Crystal record: Al6NP5 (P3m1)

Al6NP5 was modelled from In6NP5 (P3m1; itself made from InP by substitution) by replacing In by Al.

How was it computed?
The geometry is from r2SCAN (our DFT code, 500 eV cutoff) under symmetry constraints. Values from the hybrid HSE06 (VASP) and PBEsol (our DFT code) follow a separate relaxation.

Computing times, on virtual CPUs of a shared AMD EPYC server
Method | k-points | One run
r2SCAN (our DFT code) | 8×8×2 | 42 s on 1 CPU
r2SCAN (VASP) | 8×8×2 | not given
PBEsol (our DFT code) | 8×8×2 | 26 s on 1 CPU
r2SCAN (our DFT code, second run) | 8×8×2 | 21 s on 1 CPU
r2SCAN-L (VASP) | 8×8×2 | not given
sX-LDA (VASP) | 5×5×1 | not given
HSE06 (VASP) | 4×4×1 | not given
HSE06 (our DFT code) | 4×4×1 | 35 s on 1 CPU
One run is the wall time to compute the 12-atom cell from scratch, at fixed geometry with those k-points, plus any analysis of its bands, orbitals and charges, which differs between methods. Semilocal runs correct the energies, forces and stresses of HSE06 (VASP) and HSE06 (our DFT code) for a coarse k-mesh, and a single run's time leaves them out.

A machine-learned potential finds that this structure, once disturbed, distorts and gains at least 43 meV per atom. The formation energy's elemental references include orthorhombic P. The HSE06 k-mesh is coarse, which can put its gap about 0.1 eV off.

What does the calculation predict?
Band gap (eV): r2SCAN gives 1.12, HSE06 gives 1.48, PBEsol gives 0.67
Formation energy (eV/atom): r2SCAN gives −0.702, HSE06 gives −0.673, PBEsol gives −0.551
Volume per atom (Å³): r2SCAN gives 18.77, HSE06 gives 18.67, PBEsol gives 18.69
Bulk modulus (GPa): PBEsol gives 94

In r2SCAN the gap is direct; the valence edge is mainly P p. The tight-binding model GFN1-xTB disagrees on the volume per atom, giving 20.09 Å³.

What is known of its stability?
At 0 K, PBEsol finds no imaginary vibration at the zone centre.

Where are the atoms?
The crystal is trigonal (P3m1). Its primitive cell in extended XYZ format, in Å:
12
Lattice="3.7546 0 0 -1.8773 3.2516 0 0 0 18.4526" pbc="T T T"
N 1.877 1.084 8.415
P 0 0 2.438
P 0 2.168 5.651
P 0 0 11.252
P 0 2.168 14.461
P 1.877 1.084 17.676
Al 0 0 0.075
Al 0 2.168 3.289
Al 1.877 1.084 6.53
Al 0 0 8.905
Al 0 2.168 12.098
Al 1.877 1.084 15.313